VPd7 (P-6m2)

VPd7 was modelled from VCo7 (P-6m2) by replacing Co by Ru, then replacing Ru by Pd.

r2SCAN: meta-GGA DFT (our DFT code), gave the structure
HSE06: hybrid DFT (our DFT code), relaxed for itself
PBEsol: plane-wave DFT (our DFT code), relaxed for itself

Computing times, on virtual CPUs of a shared AMD EPYC server
Method | k-points | One run
r2SCAN (our DFT code) | 8×8×8 | 2.8 min on 1 CPU
r2SCAN (VASP) | 8×8×8 | not given
PBEsol (our DFT code) | 8×8×8 | 86 s on 1 CPU
mBEEF (VASP) | 8×8×8 | not given
r2SCAN (our DFT code, second run) | 8×8×8 | 89 s on 1 CPU
HSE06 (our DFT code) | 7×7×7 | 86 s on 12 CPUs
One run is the wall time to compute the 8-atom cell from scratch, at fixed geometry with those k-points, plus any analysis of its bands, orbitals and charges, which differs between methods.

r2SCAN tends to overstate a metal's moments. HSE06 tends to make a metal's bands too wide and its moments too large, so a GGA is often nearer to measurement. The density of states is a broadened average over interpolated bands, and can be 20% or more from the value at the Fermi level itself. The spins were started parallel, and another order may lie lower.

The crystal is hexagonal (P-6m2). Its primitive cell in fractional coordinates:
a, b, c = 5.522, 5.522, 4.476 Å; α, β, γ = 90°, 90°, 120°
V 0 0 0
Pd 0.3333 0.6667 0.5
Pd 0.4995 0.5005 0
Pd 0.0011 0.5005 0
Pd 0.4995 0.9989 0
Pd 0.8363 0.1637 0.5
Pd 0.3274 0.1637 0.5
Pd 0.8363 0.6726 0.5

Formation energy (eV/atom): r2SCAN gives −0.140, HSE06 gives −0.236, PBEsol gives −0.133
Spin moment per atom (μB): r2SCAN gives 0.14, HSE06 gives 0.18, PBEsol gives 0.02
Volume per atom (Å³): r2SCAN gives 14.77, HSE06 gives 14.90, PBEsol gives 14.32
Density of states at E_F (states/eV per atom): r2SCAN gives 1.22, HSE06 gives 0.80, PBEsol gives 1.18
Highest phonon at Γ (cm⁻¹): PBEsol gives 236

It has no band gap in r2SCAN, and the states at the Fermi level are mainly Pd d. It has none in HSE06 either.

At 0 K, PBEsol finds it unstable, with imaginary vibration at the zone centre (down to 50i cm⁻¹).